Relaxed structures: Cd5SeTe4

Biaxial strain was applied to Cd5SeTe4 in the (0001) plane. Positive strain is tensile. Indices refer to the conventional cell of the ordered crystal (R3m). On the cubic axes of the simpler crystal in which Se and Te aren't told apart, (0001) is of the type {111}. The atoms and the rest of the lattice relaxed, so that the only stress is the imposed one.

Cd5SeTe4 (R3m), -1.6% biaxial strain in the (0001) plane, relaxed in PBEsol (VASP):
{"group": "Cm", "cell": {"a": 7.734, "b": 4.465, "c": 18.927, "beta": 97.83}, "sites": [["Cd", "2a", 0.0036, 0, 0.0102], ["Cd", "2a", 0.1017, 0.5, 0.8059], ["Cd", "2a", 0.2004, 0, 0.6014], ["Cd", "2a", 0.299, 0.5, 0.397], ["Cd", "2a", 0.3973, 0, 0.1917], ["Se", "2a", 0.0503, 0, 0.1506], ["Te", "2a", 0.1518, 0.5, 0.955], ["Te", "2a", 0.25, 0, 0.7505], ["Te", "2a", 0.3486, 0.5, 0.5461], ["Te", "2a", 0.4472, 0, 0.3416]]}

Cd5SeTe4 (R3m), -0.8% biaxial strain in the (0001) plane, relaxed in PBEsol (VASP):
{"group": "Cm", "cell": {"a": 7.796, "b": 4.501, "c": 18.804, "beta": 97.94}, "sites": [["Cd", "2a", 0.1029, 0.5, 0.8089], ["Cd", "2a", 0.2012, 0, 0.6037], ["Cd", "2a", 0.2997, 0.5, 0.3992], ["Cd", "2a", 0.3985, 0, 0.1947], ["Cd", "2a", 0.4966, 0.5, 0.9904], ["Se", "2a", 0.4495, 0.5, 0.8488], ["Te", "2a", 0.0526, 0.5, 0.6578], ["Te", "2a", 0.1511, 0, 0.4533], ["Te", "2a", 0.2499, 0.5, 0.2488], ["Te", "2a", 0.348, 0, 0.0444]]}

Cd5SeTe4 (R3m), +0.8% biaxial strain in the (0001) plane, relaxed in PBEsol (VASP):
{"group": "Cm", "cell": {"a": 7.922, "b": 4.574, "c": 18.56, "beta": 98.18}, "sites": [["Cd", "2a", 0.1033, 0.5, 0.81], ["Cd", "2a", 0.2018, 0, 0.605], ["Cd", "2a", 0.3001, 0.5, 0.4005], ["Cd", "2a", 0.3987, 0, 0.1959], ["Cd", "2a", 0.4971, 0.5, 0.9915], ["Se", "2a", 0.4492, 0.5, 0.8476], ["Te", "2a", 0.0523, 0.5, 0.6566], ["Te", "2a", 0.1506, 0, 0.4522], ["Te", "2a", 0.2493, 0.5, 0.2477], ["Te", "2a", 0.3477, 0, 0.0431]]}

Cd5SeTe4 (R3m), +1.6% biaxial strain in the (0001) plane, relaxed in PBEsol (VASP):
{"group": "Cm", "cell": {"a": 7.985, "b": 4.61, "c": 18.442, "beta": 98.3}, "sites": [["Cd", "2a", 0.1035, 0.5, 0.8105], ["Cd", "2a", 0.2019, 0, 0.6056], ["Cd", "2a", 0.3003, 0.5, 0.4011], ["Cd", "2a", 0.3988, 0, 0.1965], ["Cd", "2a", 0.4974, 0.5, 0.992], ["Se", "2a", 0.449, 0.5, 0.8471], ["Te", "2a", 0.052, 0.5, 0.656], ["Te", "2a", 0.1505, 0, 0.4516], ["Te", "2a", 0.249, 0.5, 0.247], ["Te", "2a", 0.3476, 0, 0.0425]]}

Cd5SeTe4 (R3m), +1.6% biaxial strain in the (0001) plane, other dimensions held, relaxed in PBEsol (VASP):
{"group": "Cm", "cell": {"a": 7.985, "b": 4.61, "c": 18.686, "beta": 98.19}, "sites": [["Cd", "2a", 0.0027, 0, 0.0083], ["Cd", "2a", 0.1015, 0.5, 0.804], ["Cd", "2a", 0.1999, 0, 0.5995], ["Cd", "2a", 0.2983, 0.5, 0.395], ["Cd", "2a", 0.3968, 0, 0.1902], ["Se", "2a", 0.0507, 0, 0.152], ["Te", "2a", 0.1522, 0.5, 0.9569], ["Te", "2a", 0.2509, 0, 0.7524], ["Te", "2a", 0.3493, 0.5, 0.5479], ["Te", "2a", 0.4478, 0, 0.3436]]}
